Ti3RePd2 (P4/mmm)

This crystal was modelled from Ti3MoNi2 (P4/mmm) by replacing Mo by Re, then replacing Ni by Pd.

We optimised the atoms and lattice with plane-wave r2SCAN in our DFT code, keeping the symmetry. We then ran RPA@r2SCAN (VASP) on the result. For comparison we relaxed it with the hybrid HSE06 (our DFT code) and PBEsol (our DFT code).

Computing times, on virtual CPUs of a shared AMD EPYC server
Method | k-points | One run
r2SCAN (our DFT code) | 12×12×4 | 42 s on 1 CPU
PBEsol (our DFT code) | 12×12×4 | 30 s on 1 CPU
OFR2 (VASP) | 12×12×4 | not given
r2SCAN+rVV10 (our DFT code) | 12×12×4 | 91 s on 1 CPU
HISS (our DFT code) | 10×10×3 | 38 s on 4 CPUs
HSE06 (our DFT code) | 10×10×3 | 32 s on 4 CPUs
RPA@r2SCAN (VASP) | n/a | not given
One run is the wall time to compute the 6-atom cell from scratch, at fixed geometry with those k-points, plus any analysis of its bands, orbitals and charges, which differs between methods. The RPA's time for a cell covers about twenty starts of its program, on the primitive cell and several k-meshes, which count as one run.

The RPA's numerical error is about 5 meV per atom in a crystal with a clear gap and 15 in one without, or at times three times that, so it doesn't resolve smaller differences. HSE06 tends to make a metal's bands too wide and its moments too large, so a GGA is often nearer to measurement. The density of states is a broadened average over interpolated bands, and can be 20% or more from the value at the Fermi level itself.

The crystal is tetragonal, P4/mmm (No. 123), with a = 3.097 Å, c = 9.681 Å. Its sites are Ti 1a (0, 0, 0), 2g (0, 0, 0.346); Pd 2h (1/2, 1/2, 0.175); Re 1d (1/2, 1/2, 1/2).

Property | Method and value
Formation energy (eV/atom) | r2SCAN gives −0.551, HSE06 gives −0.616, PBEsol gives −0.533, RPA@r2SCAN gives −0.526
Volume per atom (Å³) | r2SCAN gives 15.47, HSE06 gives 15.49, PBEsol gives 15.14
Bulk modulus (GPa) | HSE06 gives 184, PBEsol gives 187
Density of states at E_F (states/eV per atom) | r2SCAN gives 0.92, HSE06 gives 0.51, PBEsol gives 0.94
Shear modulus (GPa) | HSE06 gives 49, PBEsol gives 51
Debye temperature from elasticity (K) | HSE06 gives 303, PBEsol gives 307
Highest phonon at Γ (cm⁻¹) | r2SCAN gives 306, HSE06 gives 314, PBEsol gives 305

It has no band gap in r2SCAN, and the states at the Fermi level are mainly Ti d. It has none in HISS or HSE06 either.

At 0 K, r2SCAN finds no imaginary vibration at the zone centre.